Relaxed structures: NiSi3P4

Biaxial strain was applied to NiSi3P4 in the (001) plane. Positive strain is tensile. The atoms and the rest of the lattice relaxed, so that the only stress is the imposed one.

NiSi3P4 (I-42m), relaxed in LDA (CP2K):
{"group": "I-42m", "cell": {"a": 5.121, "c": 10.27}, "sites": [["Ni", "2a", 0, 0, 0], ["P", "8i", 0.2403, 0.2403, 0.8819], ["Si", "2b", 0, 0, 0.5], ["Si", "4d", 0, 0.5, 0.25]]}

NiSi3P4 (I-42m), -1.5% biaxial strain in the (001) plane, relaxed in PBEsol (VASP):
{"group": "I-42m", "cell": {"a": 5.085, "c": 10.502}, "sites": [["Ni", "2a", 0, 0, 0], ["P", "8i", 0.2406, 0.2406, 0.8813], ["Si", "2b", 0, 0, 0.5], ["Si", "4d", 0, 0.5, 0.25]]}

NiSi3P4 (I-42m), -1.5% biaxial strain in the (001) plane, relaxed in LDA (CP2K):
{"group": "I-42m", "cell": {"a": 5.044, "c": 10.415}, "sites": [["Ni", "2a", 0, 0, 0], ["P", "8i", 0.2402, 0.2402, 0.8815], ["Si", "2b", 0, 0, 0.5], ["Si", "4d", 0, 0.5, 0.25]]}

NiSi3P4 (I-42m), -3% biaxial strain in the (001) plane, relaxed in PBEsol (VASP):
{"group": "I-42m", "cell": {"a": 5.008, "c": 10.652}, "sites": [["Ni", "2a", 0, 0, 0], ["P", "8i", 0.2405, 0.2405, 0.8808], ["Si", "2b", 0, 0, 0.5], ["Si", "4d", 0, 0.5, 0.25]]}

NiSi3P4 (I-42m), -3% biaxial strain in the (001) plane, relaxed in LDA (CP2K):
{"group": "I-42m", "cell": {"a": 4.967, "c": 10.559}, "sites": [["Ni", "2a", 0, 0, 0], ["P", "8i", 0.2401, 0.2401, 0.881], ["Si", "2b", 0, 0, 0.5], ["Si", "4d", 0, 0.5, 0.25]]}

NiSi3P4 (I-42m), -4.5% biaxial strain in the (001) plane, relaxed in PBEsol (VASP):
{"group": "I-42m", "cell": {"a": 4.93, "c": 10.809}, "sites": [["Ni", "2a", 0, 0, 0], ["P", "8i", 0.2403, 0.2403, 0.8803], ["Si", "2b", 0, 0, 0.5], ["Si", "4d", 0, 0.5, 0.25]]}

NiSi3P4 (I-42m), -4.5% biaxial strain in the (001) plane, relaxed in LDA (CP2K):
{"group": "I-42m", "cell": {"a": 4.89, "c": 10.712}, "sites": [["Ni", "2a", 0, 0, 0], ["P", "8i", 0.2399, 0.2399, 0.8805], ["Si", "2b", 0, 0, 0.5], ["Si", "4d", 0, 0.5, 0.25]]}

NiSi3P4 (I-42m), -4.5% biaxial strain in the (001) plane, other dimensions held, relaxed in PBEsol (VASP):
{"group": "I-42m", "cell": {"a": 4.93, "c": 10.354}, "sites": [["Ni", "2a", 0, 0, 0], ["P", "8i", 0.2411, 0.2411, 0.8806], ["Si", "2b", 0, 0, 0.5], ["Si", "4d", 0, 0.5, 0.25]]}

NiSi3P4 (I-42m), -4.5% biaxial strain in the (001) plane, other dimensions held, relaxed in LDA (CP2K):
{"group": "I-42m", "cell": {"a": 4.89, "c": 10.271}, "sites": [["Ni", "2a", 0, 0, 0], ["P", "8i", 0.2408, 0.2408, 0.8807], ["Si", "2b", 0, 0, 0.5], ["Si", "4d", 0, 0.5, 0.25]]}
